Relaxed structures: Si4GeSn3

In Si4GeSn3, every Si atom was replaced by V, Mo, Ta or Pb. Each began in the structure of Si4GeSn3, and the atoms and the lattice relaxed within its symmetry.

Si4GeSn3 (Cm), relaxed in vdW-DF2 (VASP):
{"group": "Cm", "cell": {"a": 8.63, "b": 8.564, "c": 6.126, "beta": 90.28}, "sites": [["Ge", "2a", 0.4887, 0.5, 0.9913], ["Si", "2a", 0.0123, 0.5, 0.9895], ["Si", "2a", 0.2459, 0.5, 0.2286], ["Si", "4b", 0, 0.2547, 0.7697], ["Sn", "2a", 0.2549, 0, 0.2282], ["Sn", "4b", 0.2491, 0.2595, 0.5115]]}

Si4GeSn3 (Cm), relaxed in HSE06 (our DFT code):
{"group": "Cm", "cell": {"a": 8.336, "b": 8.272, "c": 5.913, "beta": 90.15}, "sites": [["Ge", "2a", 0.4889, 0.5, 0.9912], ["Si", "2a", 0.0118, 0.5, 0.9897], ["Si", "2a", 0.2472, 0.5, 0.2293], ["Si", "4b", 0.4998, 0.2471, 0.7697], ["Sn", "2a", 0.2537, 0, 0.228], ["Sn", "4b", 0.2494, 0.2596, 0.5112]]}

Si4GeSn3 (Cm), relaxed in LDA (CP2K):
{"group": "Cm", "cell": {"a": 8.215, "b": 8.163, "c": 5.817, "beta": 90.13}, "sites": [["Ge", "2a", 0.4895, 0.5, 0.9914], ["Si", "2a", 0.0111, 0.5, 0.9901], ["Si", "2a", 0.2476, 0.5, 0.2301], ["Si", "4b", 0.4998, 0.2474, 0.7689], ["Sn", "2a", 0.2532, 0, 0.2299], ["Sn", "4b", 0.2494, 0.259, 0.5104]]}

Ta4GeSn3 (Cm), relaxed in PBEsol (our DFT code):
{"group": "Cm", "cell": {"a": 9.819, "b": 5.857, "c": 5.279, "beta": 94.51}, "sites": [["Ge", "2a", 0.1206, 0, 0.0459], ["Sn", "2a", 0.3775, 0, 0.7261], ["Sn", "4b", 0.1266, 0.2578, 0.528], ["Ta", "2a", 0.1282, 0.5, 0.0347], ["Ta", "2a", 0.3967, 0.5, 0.7178], ["Ta", "4b", 0.3619, 0.2546, 0.2098]]}

Ta4GeSn3 (Cm), relaxed in HSE06 (our DFT code):
{"group": "Cm", "cell": {"a": 10.179, "b": 5.826, "c": 5.257, "beta": 96.22}, "sites": [["Ge", "2a", 0.3655, 0.5, 0.9626], ["Sn", "2a", 0.126, 0.5, 0.2838], ["Sn", "4b", 0.3759, 0.2407, 0.4735], ["Ta", "2a", 0.0864, 0, 0.2635], ["Ta", "2a", 0.3784, 0, 0.9639], ["Ta", "4b", 0.146, 0.2443, 0.7896]]}

Pb4GeSn3 (Cm), relaxed in vdW-DF2 (VASP):
{"group": "Cm", "cell": {"a": 9.913, "b": 9.909, "c": 6.961, "beta": 90.44}, "sites": [["Ge", "2a", 0.005, 0, 0.9938], ["Pb", "2a", 0.0009, 0.5, 0.0156], ["Pb", "2a", 0.2711, 0.5, 0.2494], ["Pb", "4b", 0.4974, 0.2557, 0.7551], ["Sn", "2a", 0.2368, 0, 0.2406], ["Sn", "4b", 0.2457, 0.2444, 0.4953]]}

Pb4GeSn3 (Cm), relaxed in HSE06 (our DFT code):
{"group": "Cm", "cell": {"a": 9.407, "b": 9.414, "c": 6.628, "beta": 90.23}, "sites": [["Ge", "2a", 0.497, 0.5, 0.9981], ["Pb", "2a", 0.0036, 0.5, 0.9949], ["Pb", "2a", 0.2378, 0, 0.7546], ["Pb", "4b", 0.4994, 0.2601, 0.2446], ["Sn", "2a", 0.2621, 0.5, 0.7559], ["Sn", "4b", 0.2503, 0.2536, 0.5036]]}

Pb4GeSn3 (Cm), relaxed in LDA (CP2K):
{"group": "Cm", "cell": {"a": 9.126, "b": 9.132, "c": 6.444, "beta": 90.13}, "sites": [["Ge", "2a", 0.4976, 0.5, 0.9977], ["Pb", "2a", 0.0025, 0.5, 0.9976], ["Pb", "2a", 0.24, 0, 0.7554], ["Pb", "4b", 0.4998, 0.2595, 0.2443], ["Sn", "2a", 0.2599, 0.5, 0.7557], ["Sn", "4b", 0.2502, 0.2525, 0.5026]]}
